Ba2Pd2TeSeO12 (C2)

This crystal was modelled from CaPdSeO6 (P312) by replacing 50% of the Se by Te in an ordered pattern, then replacing Ca by Ba.

HSE06: hybrid DFT (our DFT code), gave the structure
r2SCAN: meta-GGA DFT (our DFT code), relaxed for itself
MACE-MPA-0: machine-learned potential, relaxed for itself

Computing times, on virtual CPUs of a shared AMD EPYC server
Method | k-points | One run
HSE06 (our DFT code) | 5×3×3 | 3.1 min on 2 CPUs
r2SCAN (our DFT code) | 5×3×3 | 2.6 min on 1 CPU
r2SCAN+rVV10 (our DFT code) | 5×3×3 | 2 min on 1 CPU
TASK (VASP) | 5×3×3 | not given
HSE03 (our DFT code) | 4×3×3 | 3.1 min on 2 CPUs
MACE-MPA-0 | n/a | under 1 s on 1 CPU
One run is the wall time to compute the 18-atom cell from scratch, at fixed geometry with those k-points, plus any analysis of its bands, orbitals and charges, which differs between methods. Semilocal runs correct the energies, forces and stresses of HSE03 (our DFT code) for a coarse k-mesh, and a single run's time leaves them out.

Spin-orbit coupling is left out of the properties listed below, though the crystal holds Te.

Property | HSE06 | r2SCAN | MACE-MPA-0
Band gap (eV) | 3.34 | 1.94 | n/a
Formation energy (eV/atom) | −1.256 | −1.399 | −1.417
Volume per atom (Å³) | 14.62 | 14.80 | 15.39
Bulk modulus (GPa) | n/a | n/a | 87
Harmonic-mean electron mass (m_e) | 1.557 | 1.621 | n/a
Harmonic-mean hole mass (m_e) | 2.56 | 3.04 | n/a

In HSE06 the gap is direct.

At 0 K, PBEsol in our DFT code finds no imaginary vibration at the zone centre.

Monoclinic, C2 (No. 5), with a = 12.706 Å, b = 8.860 Å, c = 5.104 Å, β = 113.7°
O 4c (0.0935, 0.251, 0.718), 4c (0.0883, 0.767, 0.212), 4c (0.0929, 0.438, 0.284), 4c (0.4113, 0.429, 0.201), 4c (0.4063, 0.063, 0.227), 4c (0.0876, 0.053, 0.256)
Ba 4c (0.2499, 0.250, 0.254)
Te 2b (0, 0.416, 1/2)
Se 2a (0, 0.917, 0)
Pd 2a (0, 0.591, 0), 2b (0, 0.076, 1/2)

Ba has 6 O at 2.63 to 2.70 Å; Te has 6 O at 1.92 to 1.93 Å; Pd has 6 O at 1.97 to 2.00 Å.